NbMo3Al2C2 (P3m1)

This crystal was built from TiMo3Al2C2 (P3m1; itself made from TiCr3Al2C2 by substitution) by replacing Ti by Nb.

How was it computed?
PBEsol: plane-wave DFT, gave the structure
SevenNet-l3i5: machine-learned potential, relaxed for itself

Computing times, on virtual CPUs of a shared Intel Xeon (Granite Rapids) server
Method | k-points | One run
PBEsol | 15×15×3 | 64 s on 1 CPU
SevenNet-l3i5 | n/a | under 1 s on 1 CPU
One run is the wall time to compute the 8-atom cell from scratch, at fixed geometry with those k-points, plus any analysis of its bands, orbitals and charges, which differs between methods.

The formation energy's elemental references include diamond-cubic C. The resistivity is only the part that phonons cause in a perfect, ordered crystal, by the Boltzmann equation with harmonic phonons and no thermal expansion. In tests, half of 39 compounds measured 1.2 to 2 times PBEsol's, in part from their defects. A third measured more, carbides often several times as much, and a few somewhat less. The mean over directions is the inverse of the mean conductivity, and is near a polycrystal's value.

Where are the atoms?
The crystal is trigonal (P3m1). Its primitive cell in JSON:
{"lattice_angstrom": [[3.024, 0.0, 0.0], [-1.512, 2.6189, 0.0], [0.0, 0.0, 13.4771]], "species": ["C", "C", "Al", "Al", "Nb", "Mo", "Mo", "Mo"], "fractional": [[0.3333, 0.6667, 0.4942], [0.3333, 0.6667, 0.0017], [0.0, 0.0, 0.2478], [0.6667, 0.3333, 0.7562], [0.0, 0.0, 0.5885], [0.6667, 0.3333, 0.4081], [0.6667, 0.3333, 0.0893], [0.0, 0.0, 0.9143]]}

What is known of its stability?
At 0 K, PBEsol finds no imaginary vibration in a supercell of 144 atoms.

What does the calculation predict?
Property | PBEsol | SevenNet-l3i5
Formation energy (eV/atom) | −0.312 | −0.275
Volume per atom (Å³) | 13.34 | 13.92
Resistivity from phonons at 300 K (mean over directions), in μΩ cm | 20.7 | n/a
Bulk modulus (GPa) | 199 | 159

It has no band gap in PBEsol, and the states at the Fermi level are mainly Mo d.